MnFe5 (P2/m)

The starting structure is that of Fe (Im-3m), with 1/6 of the Fe replaced by Mn in one ordered arrangement.

Method
The geometry is from PBEsol (420 eV cutoff) under symmetry constraints. Values from the machine-learned potential MACE-MPA-0 follow a separate relaxation.

Computing times, on virtual CPUs of a shared Intel Xeon (Granite Rapids) server
Method | k-points | One run
PBEsol | 16×10×6 | 38 s on 16 CPUs
MACE-MPA-0 | n/a | under 1 s on 1 CPU
One run is the wall time to compute the 6-atom cell from scratch, at fixed geometry with those k-points, plus any analysis of its bands, orbitals and charges, which differs between methods.

The formation energy's elemental references include antiferromagnetic fcc Mn. The density of states is a broadened average over interpolated bands, and can be 20% or more from the value at the Fermi level itself. The spins were started parallel, and another order may lie lower.

Properties
Formation energy (eV/atom): PBEsol gives 0.033, MACE-MPA-0 gives 0.039
Spin moment per atom (μB): PBEsol gives 1.87
Volume per atom (Å³): PBEsol gives 10.78, MACE-MPA-0 gives 11.58
Bulk modulus (GPa): MACE-MPA-0 gives 144
Density of states at E_F (states/eV per atom): PBEsol gives 1.04

It has no band gap in PBEsol, and the states at the Fermi level are mainly Fe d and Mn d.

Stability
At 0 K, MACE-MPA-0 finds no imaginary vibration in a supercell of 48 atoms. In PBEsol it is unstable against its elements.

Structure
The crystal is monoclinic, P2/m (No. 10), with a = 2.401 Å, b = 3.943 Å, c = 6.831 Å, β = 90.0°. Its sites are Mn 1f (0, 1/2, 1/2); Fe 2m (0.336, 0, 0.335), 2n (0.666, 1/2, 0.168), 1a (0, 0, 0).